Relaxed structures: LiIn

One point defect at a time was put into LiIn: In-on-Li antisite; In vacancy; Li-on-In antisite. The perfect cell has 32 atoms. Its lattice was held, and the atoms relaxed.

A neutral In-on-Li antisite in LiIn (Pm-3m), 32-atom cell, relaxed in r2SCAN (VASP):
{"group": "Fm-3m", "cell": {"a": 13.43}, "sites": [["In", "4a", 0, 0, 0], ["In", "32f", 0.124, 0.124, 0.376], ["In", "32f", 0.1311, 0.1311, 0.1311], ["Li", "4b", 0, 0, 0.5], ["Li", "8c", 0.25, 0.25, 0.25], ["Li", "24d", 0, 0.25, 0.25], ["Li", "24e", 0, 0, 0.2471]]}

A neutral In-on-Li antisite in LiIn (Pm-3m), 32-atom cell, relaxed in LDA (VASP):
{"group": "Fm-3m", "cell": {"a": 13.104}, "sites": [["In", "4a", 0, 0, 0], ["In", "32f", 0.1239, 0.1239, 0.3761], ["In", "32f", 0.1312, 0.1312, 0.1312], ["Li", "4b", 0, 0, 0.5], ["Li", "8c", 0.25, 0.25, 0.25], ["Li", "24d", 0, 0.25, 0.25], ["Li", "24e", 0, 0, 0.2476]]}

A neutral In vacancy in LiIn (Pm-3m), 32-atom cell, relaxed in r2SCAN (VASP):
{"group": "Fm-3m", "cell": {"a": 13.43}, "sites": [["In", "4a", 0, 0, 0], ["In", "8c", 0.25, 0.25, 0.25], ["In", "24d", 0, 0.25, 0.25], ["In", "24e", 0, 0, 0.2457], ["Li", "32f", 0.1211, 0.1211, 0.3789], ["Li", "32f", 0.125, 0.125, 0.125]]}

A neutral In vacancy in LiIn (Pm-3m), 32-atom cell, relaxed in LDA (VASP):
{"group": "Fm-3m", "cell": {"a": 13.104}, "sites": [["In", "4a", 0, 0, 0], ["In", "8c", 0.25, 0.25, 0.25], ["In", "24d", 0, 0.25, 0.25], ["In", "24e", 0, 0, 0.2458], ["Li", "32f", 0.12, 0.12, 0.38], ["Li", "32f", 0.1248, 0.1248, 0.1248]]}

A neutral Li-on-In antisite in LiIn (Pm-3m), 32-atom cell, relaxed in r2SCAN (VASP):
{"group": "Fm-3m", "cell": {"a": 13.43}, "sites": [["In", "4a", 0, 0, 0], ["In", "8c", 0.25, 0.25, 0.25], ["In", "24d", 0, 0.25, 0.25], ["In", "24e", 0, 0, 0.2531], ["Li", "4b", 0, 0, 0.5], ["Li", "32f", 0.1239, 0.1239, 0.1239], ["Li", "32f", 0.1252, 0.1252, 0.3748]]}

A neutral Li-on-In antisite in LiIn (Pm-3m), 32-atom cell, relaxed in LDA (VASP):
{"group": "Fm-3m", "cell": {"a": 13.104}, "sites": [["In", "4a", 0, 0, 0], ["In", "8c", 0.25, 0.25, 0.25], ["In", "24d", 0, 0.25, 0.25], ["In", "24e", 0, 0, 0.2533], ["Li", "4b", 0, 0, 0.5], ["Li", "32f", 0.1239, 0.1239, 0.1239], ["Li", "32f", 0.1249, 0.1249, 0.3751]]}

A neutral Li-on-In antisite in LiIn (Pm-3m), 32-atom cell, relaxed in PBE (Quantum ESPRESSO):
{"group": "Fm-3m", "cell": {"a": 13.598}, "sites": [["In", "4a", 0, 0, 0], ["In", "8c", 0.25, 0.25, 0.25], ["In", "24d", 0, 0.25, 0.25], ["In", "24e", 0, 0, 0.2538], ["Li", "4b", 0, 0, 0.5], ["Li", "32f", 0.1238, 0.1238, 0.1238], ["Li", "32f", 0.1251, 0.1251, 0.3749]]}
